Relaxed structures: Ag2SiTe3

Films of Ag2SiTe3 with (010) faces were cut to different thicknesses. Each has the bulk's composition, and bare surfaces. Indices refer to the conventional cell of the ordered crystal (Cmc21). The in-plane lattice was held at the bulk's, and all atoms relaxed.

The (010) surface of Ag2SiTe3 (Cmc21), 3.8 Å film, relaxed in HSE06:
12
Lattice="13.2312 0 0 0 7.2022 0 0 0 14.4439" pbc="T T F"
Te 2.065 0.993 6.142
Te 11.166 0.993 6.142
Te 6.616 1.378 6.479
Si 0 7.12 6.845
Ag 4.368 7.091 7.16
Ag 8.863 7.091 7.16
Ag 2.247 3.489 7.284
Ag 10.984 3.489 7.284
Si 6.616 3.519 7.599
Te 0 4.979 7.965
Te 4.551 4.594 8.302
Te 8.681 4.594 8.302

The (010) surface of Ag2SiTe3 (Cmc21), 3.8 Å film, relaxed in PBEsol:
12
Lattice="13.0227 0 0 0 7.1462 0 0 0 14.4439" pbc="T T F"
Te 2.073 1.016 6.161
Te 10.95 1.016 6.161
Te 6.511 1.317 6.503
Si 0 7.065 6.854
Ag 4.298 7.03 7.156
Ag 8.725 7.03 7.156
Ag 2.214 3.457 7.287
Ag 10.809 3.457 7.287
Si 6.511 3.491 7.589
Te 0 4.89 7.941
Te 4.438 4.589 8.283
Te 8.584 4.589 8.283

The (010) surface of Ag2SiTe3 (Cmc21), 3.8 Å film, relaxed in r2SCAN:
12
Lattice="13.1899 0 0 0 7.2167 0 0 0 14.4439" pbc="T T F"
Te 2.074 1.004 6.152
Te 11.115 1.004 6.152
Te 6.595 1.363 6.502
Si 0 7.135 6.842
Ag 4.352 7.104 7.171
Ag 8.838 7.104 7.171
Ag 2.243 3.496 7.273
Ag 10.947 3.496 7.273
Si 6.595 3.526 7.602
Te 0 4.972 7.941
Te 4.52 4.612 8.292
Te 8.669 4.612 8.292

The (010) surface of Ag2SiTe3 (Cmc21), 7.6 Å film, relaxed in HSE06:
24
Lattice="13.2312 0 0 0 7.2022 0 0 0 18.232" pbc="T T F"
Te 2.041 0.603 6.604
Te 11.19 0.603 6.604
Te 6.616 1.194 6.7
Si 6.616 3.518 7.232
Te 4.569 4.86 7.301
Te 8.662 4.86 7.301
Ag 2.428 3.175 7.391
Ag 10.803 3.175 7.391
Si 0 0.07 7.905
Te 0 4.582 7.943
Ag 4.298 0.542 8.246
Ag 8.933 0.542 8.246
Ag 4.298 4.143 9.986
Ag 8.933 4.143 9.986
Te 0 0.981 10.289
Si 0 3.671 10.327
Ag 2.428 6.776 10.841
Ag 10.803 6.776 10.841
Te 4.569 1.259 10.931
Te 8.662 1.259 10.931
Si 6.616 7.119 11
Te 6.616 4.796 11.532
Te 2.041 4.204 11.628
Te 11.19 4.204 11.628

The (010) surface of Ag2SiTe3 (Cmc21), 7.6 Å film, relaxed in PBEsol:
24
Lattice="13.0227 0 0 0 7.1462 0 0 0 18.232" pbc="T T F"
Te 2.04 0.649 6.712
Te 10.983 0.649 6.712
Te 6.511 1.198 6.899
Te 4.445 4.901 7.271
Te 8.577 4.901 7.271
Si 6.511 3.556 7.405
Ag 2.465 3.111 7.705
Ag 10.558 3.111 7.705
Te 0 4.491 7.846
Si 0 0.019 8.002
Ag 4.242 0.462 8.358
Ag 8.781 0.462 8.358
Ag 4.242 4.035 9.874
Ag 8.781 4.035 9.874
Si 0 3.592 10.23
Te 0 0.918 10.386
Ag 2.465 6.684 10.527
Ag 10.558 6.684 10.527
Si 6.511 7.129 10.827
Te 4.445 1.328 10.961
Te 8.577 1.328 10.961
Te 6.511 4.771 11.333
Te 2.04 4.222 11.52
Te 10.983 4.222 11.52

The (010) surface of Ag2SiTe3 (Cmc21), 7.6 Å film, relaxed in r2SCAN:
24
Lattice="13.1899 0 0 0 7.2167 0 0 0 18.232" pbc="T T F"
Te 2.033 0.635 6.632
Te 11.157 0.635 6.632
Te 6.595 1.19 6.836
Si 6.595 3.547 7.242
Te 4.547 4.902 7.244
Te 8.643 4.902 7.244
Ag 2.5 3.136 7.598
Ag 10.69 3.136 7.598
Si 0 0.044 7.941
Te 0 4.559 7.903
Ag 4.223 0.546 8.325
Ag 8.967 0.546 8.325
Ag 4.223 4.154 9.907
Ag 8.967 4.154 9.907
Te 0 0.951 10.329
Si 0 3.652 10.291
Ag 2.5 6.745 10.634
Ag 10.69 6.745 10.634
Te 4.547 1.294 10.988
Te 8.643 1.294 10.988
Si 6.595 7.155 10.99
Te 6.595 4.798 11.396
Te 2.033 4.244 11.6
Te 11.157 4.244 11.6

The (010) surface of Ag2SiTe3 (Cmc21), 11.4 Å film, relaxed in HSE06:
36
Lattice="13.2312 0 0 0 7.2022 0 0 0 22.0201" pbc="T T F"
Te 6.616 1.226 6.184
Te 2.015 0.649 6.487
Te 11.216 0.649 6.487
Ag 2.327 3.222 7.249
Ag 10.904 3.222 7.249
Si 6.616 3.406 7.172
Te 4.592 4.69 7.597
Te 8.639 4.69 7.597
Si 0 0.185 7.846
Ag 4.483 0.38 7.794
Ag 8.748 0.38 7.794
Te 0 4.696 7.957
Te 0 1.177 10.25
Ag 4.461 3.689 10.235
Ag 8.77 3.689 10.235
Si 0 3.816 10.351
Te 4.527 0.91 10.523
Te 8.704 0.91 10.523
Te 2.089 4.511 11.497
Te 11.142 4.511 11.497
Si 6.616 0.214 11.669
Ag 2.155 0.088 11.785
Ag 11.076 0.088 11.785
Te 6.616 4.778 11.77
Te 6.616 1.095 14.063
Si 6.616 3.786 14.174
Ag 2.133 3.981 14.226
Ag 11.098 3.981 14.226
Te 2.023 1.089 14.423
Te 11.208 1.089 14.423
Ag 4.288 6.823 14.771
Ag 8.943 6.823 14.771
Si 0 7.007 14.848
Te 4.6 4.25 15.533
Te 8.631 4.25 15.533
Te 0 4.827 15.836

The (010) surface of Ag2SiTe3 (Cmc21), 11.4 Å film, relaxed in PBEsol:
36
Lattice="13.0227 0 0 0 7.1462 0 0 0 22.0201" pbc="T T F"
Te 6.511 1.21 6.44
Te 1.977 0.658 6.622
Te 11.046 0.658 6.622
Si 6.511 3.422 7.414
Te 4.48 4.803 7.538
Te 8.543 4.803 7.538
Ag 2.41 3.103 7.62
Ag 10.613 3.103 7.62
Te 0 4.543 7.937
Si 0 0.092 8.021
Ag 4.348 0.489 7.958
Ag 8.675 0.489 7.958
Ag 4.396 3.611 10.018
Ag 8.627 3.611 10.018
Si 0 3.73 10.349
Te 0 1.089 10.43
Te 4.374 0.923 10.624
Te 8.649 0.923 10.624
Te 2.137 4.496 11.396
Te 10.885 4.496 11.396
Te 6.511 4.662 11.59
Si 6.511 0.157 11.671
Ag 2.116 0.038 12.002
Ag 10.907 0.038 12.002
Si 6.511 3.665 13.999
Te 6.511 0.97 14.083
Ag 2.164 4.063 14.062
Ag 10.859 4.063 14.062
Ag 4.102 6.676 14.4
Ag 8.921 6.676 14.4
Te 2.032 1.23 14.482
Te 10.991 1.23 14.482
Si 0 6.995 14.606
Te 4.535 4.231 15.398
Te 8.488 4.231 15.398
Te 0 4.783 15.58

The (010) surface of Ag2SiTe3 (Cmc21), 11.4 Å film, relaxed in r2SCAN:
36
Lattice="13.1899 0 0 0 7.2167 0 0 0 22.0201" pbc="T T F"
Te 6.595 1.235 6.286
Te 1.997 0.649 6.519
Te 11.193 0.649 6.519
Si 6.595 3.446 7.228
Ag 2.418 3.148 7.448
Ag 10.772 3.148 7.448
Te 4.573 4.786 7.544
Te 8.617 4.786 7.544
Si 0 0.128 7.904
Ag 4.412 0.49 7.864
Ag 8.778 0.49 7.864
Te 0 4.635 7.926
Ag 4.435 3.666 10.106
Ag 8.755 3.666 10.106
Te 0 1.133 10.316
Si 0 3.786 10.335
Te 4.484 0.913 10.581
Te 8.706 0.913 10.581
Te 2.111 4.522 11.44
Te 11.079 4.522 11.44
Si 6.595 0.178 11.685
Te 6.595 4.741 11.704
Ag 2.16 0.058 11.914
Ag 11.03 0.058 11.914
Te 6.595 1.026 14.094
Si 6.595 3.736 14.117
Ag 2.183 4.099 14.157
Ag 11.007 4.099 14.157
Te 2.022 1.178 14.476
Te 11.168 1.178 14.476
Ag 4.177 6.757 14.572
Ag 9.013 6.757 14.572
Si 0 7.054 14.792
Te 4.598 4.258 15.501
Te 8.592 4.258 15.501
Te 0 4.843 15.734
